Relaxed structures: CaScCu2Ga2

In CaScCu2Ga2, every Ga atom was replaced by Al, Si or Ge. Each began in the structure of CaScCu2Ga2, and the atoms and the lattice relaxed within its symmetry.

CaScCu2Ga2 (P-3m1), relaxed in LDA (VASP):
{"group": "P-3m1", "cell": {"a": 4.234, "c": 6.698}, "sites": [["Ca", "1a", 0, 0, 0], ["Cu", "2d", "1/3", "2/3", 0.3032], ["Ga", "2d", "1/3", "2/3", 0.7039], ["Sc", "1b", 0, 0, 0.5]]}

CaScCu2Ga2 (P-3m1), relaxed in vdW-DF3-opt2 (Quantum ESPRESSO):
{"group": "P-3m1", "cell": {"a": 4.293, "c": 6.778}, "sites": [["Ca", "1a", 0, 0, 0], ["Cu", "2d", "1/3", "2/3", 0.3007], ["Ga", "2d", "1/3", "2/3", 0.7065], ["Sc", "1b", 0, 0, 0.5]]}

CaScCu2Ga2 (P-3m1), relaxed in LAK (VASP):
{"group": "P-3m1", "cell": {"a": 4.374, "c": 6.963}, "sites": [["Ca", "1a", 0, 0, 0], ["Cu", "2d", "1/3", "2/3", 0.3049], ["Ga", "2d", "1/3", "2/3", 0.7028], ["Sc", "1b", 0, 0, 0.5]]}

CaScCu2Ga2 (P-3m1), relaxed in HSE06 (our DFT code):
{"group": "P-3m1", "cell": {"a": 4.343, "c": 6.971}, "sites": [["Ca", "1a", 0, 0, 0], ["Cu", "2d", "1/3", "2/3", 0.3077], ["Ga", "2d", "1/3", "2/3", 0.699], ["Sc", "1b", 0, 0, 0.5]]}

CaScCu2Ga2 (P-3m1), relaxed in HSE12 (our DFT code):
{"group": "P-3m1", "cell": {"a": 4.343, "c": 6.974}, "sites": [["Ca", "1a", 0, 0, 0], ["Cu", "2d", "1/3", "2/3", 0.308], ["Ga", "2d", "1/3", "2/3", 0.6983], ["Sc", "1b", 0, 0, 0.5]]}

CaScCu2Al2 (P-3m1), relaxed in PBEsol (our DFT code):
{"group": "P-3m1", "cell": {"a": 4.344, "c": 6.86}, "sites": [["Al", "2d", "1/3", "2/3", 0.6984], ["Ca", "1a", 0, 0, 0], ["Cu", "2d", "1/3", "2/3", 0.3067], ["Sc", "1b", 0, 0, 0.5]]}

CaScCu2Al2 (P-3m1), relaxed in LDA (VASP):
{"group": "P-3m1", "cell": {"a": 4.301, "c": 6.764}, "sites": [["Al", "2d", "1/3", "2/3", 0.6997], ["Ca", "1a", 0, 0, 0], ["Cu", "2d", "1/3", "2/3", 0.3053], ["Sc", "1b", 0, 0, 0.5]]}

CaScCu2Al2 (P-3m1), relaxed in vdW-DF3-opt2 (Quantum ESPRESSO):
{"group": "P-3m1", "cell": {"a": 4.352, "c": 6.842}, "sites": [["Al", "2d", "1/3", "2/3", 0.7014], ["Ca", "1a", 0, 0, 0], ["Cu", "2d", "1/3", "2/3", 0.3035], ["Sc", "1b", 0, 0, 0.5]]}

CaScCu2Al2 (P-3m1), relaxed in LAK (VASP):
{"group": "P-3m1", "cell": {"a": 4.419, "c": 6.98}, "sites": [["Al", "2d", "1/3", "2/3", 0.6965], ["Ca", "1a", 0, 0, 0], ["Cu", "2d", "1/3", "2/3", 0.3049], ["Sc", "1b", 0, 0, 0.5]]}

CaScCu2Al2 (P-3m1), relaxed in HSE06 (our DFT code):
{"group": "P-3m1", "cell": {"a": 4.395, "c": 7.024}, "sites": [["Al", "2d", "1/3", "2/3", 0.6947], ["Ca", "1a", 0, 0, 0], ["Cu", "2d", "1/3", "2/3", 0.3099], ["Sc", "1b", 0, 0, 0.5]]}

CaScCu2Al2 (P-3m1), relaxed in HSE12 (our DFT code):
{"group": "P-3m1", "cell": {"a": 4.396, "c": 7.028}, "sites": [["Al", "2d", "1/3", "2/3", 0.6941], ["Ca", "1a", 0, 0, 0], ["Cu", "2d", "1/3", "2/3", 0.3101], ["Sc", "1b", 0, 0, 0.5]]}

CaScCu2Si2 (P-3m1), relaxed in r2SCAN (our DFT code):
{"group": "P-3m1", "cell": {"a": 4.138, "c": 7.121}, "sites": [["Ca", "1a", 0, 0, 0], ["Cu", "2d", "1/3", "2/3", 0.304], ["Sc", "1b", 0, 0, 0.5], ["Si", "2d", "1/3", "2/3", 0.7103]]}

CaScCu2Si2 (P-3m1), relaxed in PBEsol (our DFT code):
{"group": "P-3m1", "cell": {"a": 4.126, "c": 6.974}, "sites": [["Ca", "1a", 0, 0, 0], ["Cu", "2d", "1/3", "2/3", 0.303], ["Sc", "1b", 0, 0, 0.5], ["Si", "2d", "1/3", "2/3", 0.7081]]}

CaScCu2Si2 (P-3m1), relaxed in LDA (VASP):
{"group": "P-3m1", "cell": {"a": 4.094, "c": 6.875}, "sites": [["Ca", "1a", 0, 0, 0], ["Cu", "2d", "1/3", "2/3", 0.3025], ["Sc", "1b", 0, 0, 0.5], ["Si", "2d", "1/3", "2/3", 0.7091]]}

CaScCu2Si2 (P-3m1), relaxed in vdW-DF3-opt2 (Quantum ESPRESSO):
{"group": "P-3m1", "cell": {"a": 4.135, "c": 7.005}, "sites": [["Ca", "1a", 0, 0, 0], ["Cu", "2d", "1/3", "2/3", 0.2992], ["Sc", "1b", 0, 0, 0.5], ["Si", "2d", "1/3", "2/3", 0.7118]]}

CaScCu2Si2 (P-3m1), relaxed in LAK (VASP):
{"group": "P-3m1", "cell": {"a": 4.191, "c": 7.104}, "sites": [["Ca", "1a", 0, 0, 0], ["Cu", "2d", "1/3", "2/3", 0.3045], ["Sc", "1b", 0, 0, 0.5], ["Si", "2d", "1/3", "2/3", 0.7115]]}

CaScCu2Si2 (P-3m1), relaxed in HSE06 (our DFT code):
{"group": "P-3m1", "cell": {"a": 4.172, "c": 7.105}, "sites": [["Ca", "1a", 0, 0, 0], ["Cu", "2d", "1/3", "2/3", 0.3038], ["Sc", "1b", 0, 0, 0.5], ["Si", "2d", "1/3", "2/3", 0.7089]]}

CaScCu2Si2 (P-3m1), relaxed in HSE12 (our DFT code):
{"group": "P-3m1", "cell": {"a": 4.173, "c": 7.099}, "sites": [["Ca", "1a", 0, 0, 0], ["Cu", "2d", "1/3", "2/3", 0.3046], ["Sc", "1b", 0, 0, 0.5], ["Si", "2d", "1/3", "2/3", 0.7088]]}

CaScCu2Ge2 (P-3m1), relaxed in vdW-DF3-opt2 (Quantum ESPRESSO):
{"group": "P-3m1", "cell": {"a": 4.205, "c": 6.986}, "sites": [["Ca", "1a", 0, 0, 0], ["Cu", "2d", "1/3", "2/3", 0.3031], ["Ge", "2d", "1/3", "2/3", 0.7161], ["Sc", "1b", 0, 0, 0.5]]}

CaScCu2Ge2 (P-3m1), relaxed in LAK (VASP):
{"group": "P-3m1", "cell": {"a": 4.271, "c": 7.125}, "sites": [["Ca", "1a", 0, 0, 0], ["Cu", "2d", "1/3", "2/3", 0.3004], ["Ge", "2d", "1/3", "2/3", 0.7151], ["Sc", "1b", 0, 0, 0.5]]}

CaScCu2Ge2 (P-3m1), relaxed in HSE06 (our DFT code):
{"group": "P-3m1", "cell": {"a": 4.239, "c": 7.146}, "sites": [["Ca", "1a", 0, 0, 0], ["Cu", "2d", "1/3", "2/3", 0.3068], ["Ge", "2d", "1/3", "2/3", 0.7133], ["Sc", "1b", 0, 0, 0.5]]}

CaScCu2Ge2 (P-3m1), relaxed in HSE12 (our DFT code):
{"group": "P-3m1", "cell": {"a": 4.238, "c": 7.141}, "sites": [["Ca", "1a", 0, 0, 0], ["Cu", "2d", "1/3", "2/3", 0.3074], ["Ge", "2d", "1/3", "2/3", 0.7131], ["Sc", "1b", 0, 0, 0.5]]}

CaScCu2Si2 (P-3m1), held on the lattice of CaScCu2Ga2, relaxed in r2SCAN (our DFT code):
{"group": "P-3m1", "cell": {"a": 4.304, "c": 6.908}, "sites": [["Ca", "1a", 0, 0, 0], ["Cu", "2d", "1/3", "2/3", 0.3159], ["Sc", "1b", 0, 0, 0.5], ["Si", "2d", "1/3", "2/3", 0.7044]]}

CaScCu2Si2 (P-3m1), held on the lattice of CaScCu2Ga2, relaxed in PBEsol (our DFT code):
{"group": "P-3m1", "cell": {"a": 4.282, "c": 6.801}, "sites": [["Ca", "1a", 0, 0, 0], ["Cu", "2d", "1/3", "2/3", 0.3127], ["Sc", "1b", 0, 0, 0.5], ["Si", "2d", "1/3", "2/3", 0.7038]]}

CaScCu2Si2 (P-3m1), held on the lattice of CaScCu2Ga2, relaxed in LDA (VASP):
{"group": "P-3m1", "cell": {"a": 4.234, "c": 6.695}, "sites": [["Ca", "1a", 0, 0, 0], ["Cu", "2d", "1/3", "2/3", 0.3106], ["Sc", "1b", 0, 0, 0.5], ["Si", "2d", "1/3", "2/3", 0.7058]]}

CaScCu2Si2 (P-3m1), held on the lattice of CaScCu2Ga2, relaxed in vdW-DF3-opt2 (Quantum ESPRESSO):
{"group": "P-3m1", "cell": {"a": 4.294, "c": 6.774}, "sites": [["Ca", "1a", 0, 0, 0], ["Cu", "2d", "1/3", "2/3", 0.3092], ["Sc", "1b", 0, 0, 0.5], ["Si", "2d", "1/3", "2/3", 0.7077]]}

CaScCu2Si2 (P-3m1), held on the lattice of CaScCu2Ga2, relaxed in LAK (VASP):
{"group": "P-3m1", "cell": {"a": 4.374, "c": 6.963}, "sites": [["Ca", "1a", 0, 0, 0], ["Cu", "2d", "1/3", "2/3", 0.3156], ["Sc", "1b", 0, 0, 0.5], ["Si", "2d", "1/3", "2/3", 0.7053]]}

CaScCu2Si2 (P-3m1), held on the lattice of CaScCu2Ga2, relaxed in HSE06 (our DFT code):
{"group": "P-3m1", "cell": {"a": 4.343, "c": 6.977}, "sites": [["Ca", "1a", 0, 0, 0], ["Cu", "2d", "1/3", "2/3", 0.3153], ["Sc", "1b", 0, 0, 0.5], ["Si", "2d", "1/3", "2/3", 0.703]]}

CaScCu2Si2 (P-3m1), held on the lattice of CaScCu2Ga2, relaxed in HSE12 (our DFT code):
{"group": "P-3m1", "cell": {"a": 4.343, "c": 6.979}, "sites": [["Ca", "1a", 0, 0, 0], ["Cu", "2d", "1/3", "2/3", 0.316], ["Sc", "1b", 0, 0, 0.5], ["Si", "2d", "1/3", "2/3", 0.7028]]}
